Crystal record: Ba2HfTiSe6 (Fm-3m)

Ba2HfTiSe6 was derived from Ba2HfTiO6 (I4mm; itself made from BaTiO3 by substitution) by replacing O by Se.

The geometry is from PBEsol (VASP, 520 eV cutoff) under symmetry constraints. Single-point runs followed with the hybrid HSEsol (our DFT code). Values from the machine-learned potential SevenNet-l3i5+D3(BJ) follow a separate relaxation.

Computing times, on virtual CPUs of a shared Intel Xeon (Granite Rapids) server
Method | k-points | One run
PBEsol (VASP) | 6×6×6 | not given
r2SCAN (our DFT code) | 6×6×6 | 1.7 min on 4 CPUs
HSEsol (our DFT code) | 3×3×3 | 2.7 min on 2 CPUs
SevenNet-l3i5+D3(BJ) | n/a | under 1 s on 1 CPU
One run is the wall time to compute the 10-atom cell from scratch, at fixed geometry with those k-points, plus any analysis of its bands, orbitals and charges, which differs between methods.

A machine-learned potential finds that this structure, once disturbed, distorts and gains at least 38 meV per atom.

The crystal is cubic (Fm-3m). Its primitive cell in POSCAR format:
Ba2HfTiSe6
1.0
-3.5949 3.5949 5.0839
3.5949 -3.5949 5.0839
3.5949 3.5949 -5.0839
Se Ti Ba Hf
6 1 2 1
Direct
0.2818 0.7902 0
0.2818 0.2818 0.4916
0.2818 0.2818 0
0.7902 0.2818 0
0.7902 0.7902 0.5084
0.7902 0.7902 0
0.036 0.036 0
0.786 0.286 0.5
0.286 0.786 0.5
0.536 0.536 0

Hf has 6 Se at 2.58 Å; Ti has 6 Se at 2.50 Å.

Band gap (eV): PBEsol gives 0.00, HSEsol gives 0.20
Formation energy (eV/atom): PBEsol gives −1.506, SevenNet-l3i5+D3(BJ) gives −1.534
Volume per atom (Å³): PBEsol gives 26.28, SevenNet-l3i5+D3(BJ) gives 26.71
Bulk modulus (GPa): SevenNet-l3i5+D3(BJ) gives 66
Highest TO phonon at Γ (cm⁻¹): PBEsol gives 272, SevenNet-l3i5+D3(BJ) gives 280

It has no band gap in PBEsol.

At 0 K, PBEsol finds it unstable, with imaginary vibration at the zone centre (down to 59i cm⁻¹).